Crystal record: ScGaBiAlO6 (R3)

This crystal was modelled from ScIn2AlO6 (R3; itself made from In2O3 by substitution) by replacing In by Ga, then replacing 50% of the Ga by Bi in an ordered pattern.

Structure relaxed by PBE in a DFT program. Also run on that structure: the hybrid HSE06. Relaxed separately: the machine-learned potential MACE-MPA-0.

Computing times, on virtual CPUs of a shared Intel Xeon (Granite Rapids) server
Method | k-points | One run
PBE | 6×6×6 | 68 s on 1 CPU
r2SCAN | 6×6×6 | 60 s on 1 CPU
HSE06 | 4×4×4 | 4.1 min on 1 CPU
MACE-MPA-0 | n/a | under 1 s on 1 CPU
One run is the wall time to compute the 10-atom cell from scratch, at fixed geometry with those k-points, plus any analysis of its bands, orbitals and charges, which differs between methods.

Spin-orbit coupling is left out of the properties listed below, though the crystal holds Bi.

Band gap (eV): PBE gives 3.07, HSE06 gives 4.17
Formation energy (eV/atom): PBE gives −2.286, MACE-MPA-0 gives −2.475
Volume per atom (Å³): PBE gives 11.25, MACE-MPA-0 gives 11.31
Bulk modulus (GPa): PBE gives 144, MACE-MPA-0 gives 139

In PBE the gap is indirect; the valence edge is mainly O p; the conduction edge is mainly Bi p.

At 0 K, PBE finds no imaginary vibration at the zone centre. Its PBE energy of mixing from ScGa2AlO6 and ScBi2AlO6 in the R3 structure is −13 meV/atom.

The crystal is trigonal (R3). Its primitive cell in JSON:
{"lattice_angstrom": [[2.6749, 1.5444, 4.54], [-2.6749, 1.5444, 4.54], [0.0, -3.0887, 4.54]], "species": ["O", "O", "O", "O", "O", "O", "Al", "Sc", "Bi", "Ga"], "fractional": [[0.9715, 0.8268, 0.4367], [0.8268, 0.4367, 0.9715], [0.4367, 0.9715, 0.8268], [0.9131, 0.2933, 0.5273], [0.5273, 0.9131, 0.2933], [0.2933, 0.5273, 0.9131], [0.6469, 0.6469, 0.6469], [0.8613, 0.8613, 0.8613], [0.3756, 0.3756, 0.3756], [0.1474, 0.1474, 0.1474]]}